Relaxed structures: AgZnPO4

In AgZnPO4, one P atom in 5 was replaced by Si, Sn or Sb. All runs used one cell of 35 atoms, in which the atoms and the lattice relaxed.

AgZnPO4 (I-4), relaxed in r2SCAN:
{"group": "I-4", "cell": {"a": 5.141, "c": 7.513}, "sites": [["Ag", "2a", 0, 0, 0], ["O", "8g", 0.137, 0.2924, 0.365], ["P", "2c", 0, 0.5, 0.25], ["Zn", "2b", 0, 0, 0.5]]}

AgZnPO4 (I-4), relaxed in r2SCAN+rVV10:
{"group": "I-4", "cell": {"a": 5.123, "c": 7.458}, "sites": [["Ag", "2a", 0, 0, 0], ["O", "8g", 0.1392, 0.2922, 0.3652], ["P", "2c", 0, 0.5, 0.25], ["Zn", "2b", 0, 0, 0.5]]}

Si substituting for P in AgZnPO4 (I-4), 1 in 5, spin-polarized, relaxed in r2SCAN:
{"group": "I-4", "cell": {"a": 11.511, "c": 7.408}, "sites": [["Ag", "2a", 0, 0, 0], ["Ag", "8g", 0.1018, 0.3062, 0.474], ["O", "8g", 0.0137, 0.6181, 0.1305], ["O", "8g", 0.0169, 0.1821, 0.8521], ["O", "8g", 0.0845, 0.6902, 0.6288], ["O", "8g", 0.0904, 0.1169, 0.3714], ["O", "8g", 0.2031, 0.7848, 0.8712], ["P", "8g", 0.0969, 0.7998, 0.7459], ["Si", "2c", 0, 0.5, 0.25], ["Zn", "2b", 0, 0, 0.5], ["Zn", "8g", 0.1002, 0.2968, 0.9978]]}

Si substituting for P in AgZnPO4 (I-4), 1 in 5, spin-polarized, relaxed in PBEsol:
{"group": "I-4", "cell": {"a": 11.45, "c": 7.41}, "sites": [["Ag", "2c", 0, 0.5, 0.25], ["Ag", "8g", 0.1014, 0.8058, 0.7193], ["O", "8g", 0.0151, 0.1194, 0.3801], ["O", "8g", 0.0175, 0.6802, 0.1036], ["O", "8g", 0.0822, 0.1889, 0.8789], ["O", "8g", 0.0896, 0.6184, 0.6216], ["O", "8g", 0.2047, 0.2825, 0.1213], ["P", "8g", 0.097, 0.2994, 0.9966], ["Si", "2b", 0, 0, 0.5], ["Zn", "2d", 0, 0.5, 0.75], ["Zn", "8g", 0.1007, 0.7969, 0.2475]]}

Si substituting for P in AgZnPO4 (I-4), 1 in 5, spin-polarized, relaxed in r2SCAN+rVV10:
{"group": "I-4", "cell": {"a": 11.484, "c": 7.333}, "sites": [["Ag", "2c", 0, 0.5, 0.25], ["Ag", "8g", 0.1014, 0.8062, 0.7241], ["O", "8g", 0.0141, 0.1188, 0.3804], ["O", "8g", 0.018, 0.6811, 0.1012], ["O", "8g", 0.0836, 0.1898, 0.878], ["O", "8g", 0.0902, 0.6176, 0.6222], ["O", "8g", 0.2026, 0.284, 0.1224], ["P", "8g", 0.0964, 0.2998, 0.9957], ["Si", "2b", 0, 0, 0.5], ["Zn", "2d", 0, 0.5, 0.75], ["Zn", "8g", 0.1006, 0.7965, 0.2479]]}

Sn substituting for P in AgZnPO4 (I-4), 1 in 5, spin-polarized, relaxed in r2SCAN:
{"group": "I-4", "cell": {"a": 11.595, "c": 7.508}, "sites": [["Ag", "2c", 0, 0.5, 0.25], ["Ag", "8g", 0.1043, 0.8027, 0.7401], ["O", "8g", 0.0196, 0.6756, 0.083], ["O", "8g", 0.0218, 0.1404, 0.3614], ["O", "8g", 0.0891, 0.1922, 0.8776], ["O", "8g", 0.0897, 0.6195, 0.6302], ["O", "8g", 0.1982, 0.2907, 0.1213], ["P", "8g", 0.0971, 0.3035, 0.9892], ["Sn", "2b", 0, 0, 0.5], ["Zn", "2d", 0, 0.5, 0.75], ["Zn", "8g", 0.1006, 0.7877, 0.2342]]}

Sn substituting for P in AgZnPO4 (I-4), 1 in 5, spin-polarized, relaxed in PBEsol:
{"group": "I-4", "cell": {"a": 11.536, "c": 7.504}, "sites": [["Ag", "2c", 0, 0.5, 0.25], ["Ag", "8g", 0.1038, 0.8028, 0.7321], ["O", "8g", 0.0199, 0.6738, 0.0858], ["O", "8g", 0.0227, 0.1421, 0.362], ["O", "8g", 0.0865, 0.1908, 0.8776], ["O", "8g", 0.089, 0.6207, 0.63], ["O", "8g", 0.2005, 0.2881, 0.1209], ["P", "8g", 0.0974, 0.303, 0.9902], ["Sn", "2b", 0, 0, 0.5], ["Zn", "2d", 0, 0.5, 0.75], ["Zn", "8g", 0.1014, 0.788, 0.2334]]}

Sn substituting for P in AgZnPO4 (I-4), 1 in 5, spin-polarized, relaxed in r2SCAN+rVV10:
{"group": "I-4", "cell": {"a": 11.577, "c": 7.395}, "sites": [["Ag", "2c", 0, 0.5, 0.25], ["Ag", "8g", 0.1042, 0.8036, 0.7362], ["O", "8g", 0.0213, 0.1429, 0.3651], ["O", "8g", 0.0213, 0.6749, 0.0818], ["O", "8g", 0.0873, 0.1916, 0.875], ["O", "8g", 0.0898, 0.6201, 0.6311], ["O", "8g", 0.1969, 0.2887, 0.1228], ["P", "8g", 0.096, 0.303, 0.9885], ["Sn", "2b", 0, 0, 0.5], ["Zn", "2d", 0, 0.5, 0.75], ["Zn", "8g", 0.1018, 0.7872, 0.2346]]}

Sb substituting for P in AgZnPO4 (I-4), 1 in 5, relaxed in r2SCAN:
{"group": "I-4", "cell": {"a": 11.565, "c": 7.657}, "sites": [["Ag", "2c", 0, 0.5, 0.25], ["Ag", "8g", 0.1005, 0.7975, 0.7623], ["O", "8g", 0.0163, 0.6782, 0.0918], ["O", "8g", 0.0191, 0.133, 0.3623], ["O", "8g", 0.0875, 0.6173, 0.6229], ["O", "8g", 0.0914, 0.193, 0.884], ["O", "8g", 0.2025, 0.2924, 0.1194], ["P", "8g", 0.0994, 0.305, 0.9936], ["Sb", "2b", 0, 0, 0.5], ["Zn", "2d", 0, 0.5, 0.75], ["Zn", "8g", 0.1018, 0.7892, 0.2331]]}

Sb substituting for P in AgZnPO4 (I-4), 1 in 5, relaxed in PBEsol:
{"group": "I-4", "cell": {"a": 11.489, "c": 7.665}, "sites": [["Ag", "2a", 0, 0, 0], ["Ag", "8g", 0.0991, 0.2984, 0.5082], ["O", "8g", 0.0169, 0.1762, 0.8439], ["O", "8g", 0.0205, 0.6349, 0.1123], ["O", "8g", 0.0867, 0.1189, 0.3727], ["O", "8g", 0.0888, 0.6913, 0.6344], ["O", "8g", 0.2045, 0.7896, 0.8691], ["P", "8g", 0.0996, 0.8046, 0.7444], ["Sb", "2c", 0, 0.5, 0.25], ["Zn", "2b", 0, 0, 0.5], ["Zn", "8g", 0.1025, 0.2893, 0.983]]}

Sb substituting for P in AgZnPO4 (I-4), 1 in 5, relaxed in r2SCAN+rVV10:
{"group": "I-4", "cell": {"a": 11.521, "c": 7.594}, "sites": [["Ag", "2a", 0, 0, 0], ["Ag", "8g", 0.1003, 0.2982, 0.5106], ["O", "8g", 0.0177, 0.1771, 0.8408], ["O", "8g", 0.0191, 0.6345, 0.1135], ["O", "8g", 0.0866, 0.1182, 0.3726], ["O", "8g", 0.0902, 0.6929, 0.6326], ["O", "8g", 0.202, 0.7912, 0.8704], ["P", "8g", 0.099, 0.8052, 0.7433], ["Sb", "2c", 0, 0.5, 0.25], ["Zn", "2b", 0, 0, 0.5], ["Zn", "8g", 0.1024, 0.2889, 0.9827]]}
